Relaxed structures: WMoO6

The Mo and W atoms of WMoO6 were arranged in different patterns on the sites that they share. All patterns used one cell of 16 atoms with 4 of these sites, and the atoms and the lattice relaxed.

WMoO6 (Pmma), Pmma order with 67% unlike pairs, unstable to distortion according to a learned potential, relaxed in PBEsol (VASP):
{"group": "Pmma", "cell": {"a": 7.496, "b": 3.768, "c": 7.897}, "sites": [["Mo", "2e", 0.25, 0, 0.2137], ["O", "2e", 0.25, 0, 0.4928], ["O", "2e", 0.25, 0, 0.994], ["O", "2f", 0.25, 0.5, 0.2413], ["O", "2f", 0.25, 0.5, 0.7452], ["O", "4i", 0.0007, 0, 0.2486], ["W", "2e", 0.25, 0, 0.7151]]}

WMoO6 (Pmma), Pmma order with 33% unlike pairs, unstable to distortion according to a learned potential, relaxed in PBEsol (VASP):
{"group": "Pmma", "cell": {"a": 7.497, "b": 3.769, "c": 7.896}, "sites": [["Mo", "2e", 0.25, 0, 0.4641], ["O", "2a", 0, 0, 0], ["O", "2c", 0, 0, 0.5], ["O", "2e", 0.25, 0, 0.2443], ["O", "2e", 0.25, 0, 0.7425], ["O", "2f", 0.25, 0.5, 0.4918], ["O", "2f", 0.25, 0.5, 0.9949], ["W", "2e", 0.25, 0, 0.9646]]}
